Hexagonal SrPdO3 from first principles

This crystal was modelled from CaPdO3 (P6322) by replacing Ca by Sr.

The geometry is from HSE06 (VASP, 520 eV cutoff) under symmetry constraints. Values from r2SCAN (VASP), the machine-learned potential SevenNet-0 and PBEsol (VASP) follow a separate relaxation.

Computing times, on virtual CPUs of a shared Intel Xeon server
Method | k-points | One run
HSE06 (VASP) | 3×3×3 | not given
PBEsol (VASP) | 6×6×5 | not given
r2SCAN (VASP) | 6×6×5 | not given
B3PW91 (VASP) | 3×3×3 | not given
SevenNet-0 | n/a | under 1 s on 1 CPU
PBEsol+DMFT (w2dynamics) | 8×8×8 | 9.8 min on 8 CPUs
One run is the wall time to compute the 10-atom cell from scratch, at fixed geometry with those k-points, plus any analysis of its bands, orbitals and charges, which differs between methods. Semilocal runs correct the energies, forces and stresses of HSE06 (VASP) for a coarse k-mesh, and a single run's time leaves them out. DMFT's k-points and times are for primitive cells, which can have fewer atoms, and one run covers its bands and all the iterations of its loop.

The HSE06 k-mesh is coarse, which can put its gap about 0.05 eV off.

The crystal is hexagonal, P6322 (No. 182), with a = 5.726 Å, c = 5.341 Å. Its sites are O 6g (0, 0.2600, 0); Sr 2d (2/3, 1/3, 1/4); Pd 2b (0, 0, 1/4). Sr has 6 O at 2.53 Å; Pd has 6 O at 2.00 Å.

Property | HSE06 | r2SCAN | SevenNet-0 | PBEsol
Band gap (eV) | 3.50 | 1.95 | n/a | 1.61
Formation energy (eV/atom) | −1.491 | −1.671 | −1.424 | −1.578
Volume per atom (Å³) | 15.17 | 15.28 | 15.75 | 15.00
Mean static permittivity | n/a | n/a | n/a | 10.8
Bulk modulus (GPa) | n/a | n/a | 82 | 99
Harmonic-mean hole mass (m_e) | n/a | 2.65 | n/a | 2.47
Mean electronic permittivity | n/a | n/a | n/a | 5.16
Shear modulus (GPa) | n/a | n/a | 29 | 42
Debye temperature from elasticity (K) | n/a | n/a | 319 | 379
Highest TO phonon at Γ (cm⁻¹) | n/a | 616 | 592 | 610

In HSE06 the gap is indirect. Dynamical mean-field theory (PBEsol+DMFT in w2dynamics; U = 5.2 eV and J = 0.7 eV on Pd d; a static U of 8 eV on O p) describes the paramagnet at 600 K. Such results depend on U and J, and a gap is typically 0.6 eV off. The paramagnet is an insulator, whose states are 50% Pd d just below the gap and 50% just above. It has a gap of about 2.7 eV and no large unscreened d moment.

At 0 K, PBEsol finds no imaginary vibration at the zone centre, though r2SCAN finds a vibration that is very soft or unstable.